Relaxed structures: PdAu

In strained PdAu, one Pd atom in 16 was replaced by Ni or Pt. All runs used one cell of 32 atoms, in which the atoms and the lattice normal to the strained plane relaxed.

Ni substituting for Pd in PdAu (R-3m), under +1% of biaxial strain in the (0001) plane ({111} on the underlying cubic axes), 1 in 16, spin-polarized, relaxed in PBEsol (VASP):
{"group": "R-3m", "cell": {"a": 11.383, "c": 13.513}, "sites": [["Au", "3b", 0, 0, 0.5], ["Au", "9d", 0, 0.5, 0.5], ["Au", "18g", 0, 0.2505, 0.5], ["Au", "18h", 0.0823, 0.1647, 0.1649], ["Ni", "3a", 0, 0, 0], ["Pd", "9e", 0, 0.5, 0], ["Pd", "18f", 0, 0.2475, 0], ["Pd", "18h", 0.0834, 0.1669, 0.6669]]}

Pt substituting for Pd in PdAu (R-3m), under +1% of biaxial strain in the (0001) plane ({111} on the underlying cubic axes), 1 in 16, relaxed in PBEsol (VASP):
{"group": "R-3m", "cell": {"a": 11.383, "c": 13.587}, "sites": [["Au", "3b", 0, 0, 0.5], ["Au", "9d", 0, 0.5, 0.5], ["Au", "18g", 0, 0.2501, 0.5], ["Au", "18h", 0.0835, 0.1669, 0.1673], ["Pd", "9e", 0, 0.5, 0], ["Pd", "18f", 0, 0.2492, 0], ["Pd", "18h", 0.0834, 0.1668, 0.6664], ["Pt", "3a", 0, 0, 0]]}
